Computed properties of PtNiCu4Ga4 (P4mm)

The starting structure is that of NiCu2Al2 (P4mm), with Al replaced by Ga and half of the Ni replaced by Pt in one ordered arrangement.

How was it computed?
We optimised the atoms and lattice with plane-wave PBEsol in VASP, keeping the symmetry. For comparison we relaxed it with the machine-learned potential SevenNet-0.

Computing times, on virtual CPUs of a shared server
Method | k-points | One run
PBEsol (VASP) | 11×11×3 | 2.6 min on 4 CPUs
r2SCAN (VASP) | 11×11×3 | 5.5 min on 8 CPUs
SevenNet-0 | n/a | under 1 s on 1 CPU
One run is the wall time to compute the 10-atom cell from scratch, at fixed geometry with those k-points, plus any analysis of its bands, orbitals and charges, which differs between methods.

A machine-learned potential finds that this structure, once disturbed, distorts and gains at least 23 meV per atom. The density of states is a broadened average over interpolated bands, and can be 20% or more from the value at the Fermi level itself. The properties listed below are for a state with no moment on Ni. A review of the runs doubts the density of states, as the k-mesh, or the interpolation on it, may be too coarse.

Where are the atoms?
The crystal is tetragonal (P4mm). Its primitive cell in POSCAR format:
PtNiCu4Ga4
1.0
3.1207 0 0
0 3.1207 0
0 0 13.4519
Ni Cu Ga Pt
1 4 4 1
Direct
0 0 0.7972
0.5 0.5 0.3065
0.5 0.5 0.506
0.5 0.5 0.7047
0.5 0.5 0.8871
0 0 0.9796
0 0 0.2018
0 0 0.4062
0 0 0.6142
0.5 0.5 0.0968

What is known of its stability?
At 0 K, SevenNet-0 finds almost no stiffness against one strain.

What does the calculation predict?
Method | Formation energy (eV/atom) | Volume per atom (Å³) | Density of states at E_F (states/eV per atom)
PBEsol | −0.149 | 13.10 | 0.44
SevenNet-0 | −0.170 | 13.64 | n/a

It has no band gap in PBEsol. With 14×14×4 k-points in place of 11×11×3, PBEsol gives a density of states at E_F of 0.39 states/eV per atom.